Trigonal Ba3CaHf2Se8 from first principles

This crystal was modelled from Ba3CaGe2O8 (P-3m1) by replacing Ge by Hf, then replacing O by Se.

Method
We optimised the atoms and lattice with plane-wave HSE06 in VASP, keeping the symmetry. We then ran G0W0@HSE06 (VASP) on the result.

Computing times, on virtual CPUs of a shared Intel Xeon server
Method | k-points | One run
HSE06 (VASP) | 2×2×2 | 6.1 min on 12 CPUs
r2SCAN (VASP) | 4×4×3 | 8 min on 2 CPUs
mTASK (VASP) | 4×4×3 | 65 min on 1 CPU
TPSS (VASP) | 4×4×3 | 10 min on 2 CPUs
M05-2X (VASP) | 2×2×2 | 8 min on 8 CPUs
G0W0@HSE06 (VASP) | 2×2×2 | 75 min on 16 CPUs
evGW0@r2SCAN (VASP) | 2×2×1 | 39 min on 16 CPUs
One run is the wall time to compute the 14-atom cell from scratch, at fixed geometry with those k-points, plus any analysis of its bands, orbitals and charges, which differs between methods. Semilocal runs correct the energies, forces and stresses of HSE06 (VASP) for a coarse k-mesh, and a single run's time leaves them out.

A machine-learned potential finds that this structure, once disturbed, distorts and gains at least 71 meV per atom. The G0W0@HSE06 gap is rough, as its basis and k-mesh aren't fully converged. The HSE06 k-mesh is coarse, which can put its gap about 0.05 eV off.

Structure
The crystal is trigonal (P-3m1). Its primitive cell in POSCAR format:
Ba3CaHf2Se8
1.0
7.607 0 0
-3.8035 6.5878 0
0 0 9.3826
Se Ca Hf Ba
8 1 2 3
Direct
0.3333 0.6667 0.0642
0.6667 0.3333 0.9358
0.1635 0.8365 0.6926
0.8365 0.1635 0.3074
0.1635 0.327 0.6926
0.8365 0.673 0.3074
0.673 0.8365 0.6926
0.327 0.1635 0.3074
0 0 0.5
0.3333 0.6667 0.8057
0.6667 0.3333 0.1943
0 0 0
0.3333 0.6667 0.3894
0.6667 0.3333 0.6106

Properties
Property | Method and value
Band gap (eV) | HSE06 gives 2.59, G0W0@HSE06 gives 3.28
Formation energy (eV/atom) | HSE06 gives −1.801
Volume per atom (Å³) | HSE06 gives 33.59
Harmonic-mean electron mass (m_e) | HSE06 gives 0.418

In HSE06 the gap is direct; the valence edge is mainly Se p. The self-consistent evGW0@r2SCAN in the program VASP gives a band gap of 3.26 eV. M05-2X typically makes a semiconductor's gap 2.1 eV too wide. The hybrid M05-2X in the program VASP disagrees on the band gap, giving 5.01 eV. PBEsol in the program GPAW disagrees on the band gap, giving 1.57 eV.

Stability
At 0 K, the machine-learned potential SevenNet-l3i5 finds it unstable, with imaginary vibration at the zone centre (down to 49i cm⁻¹).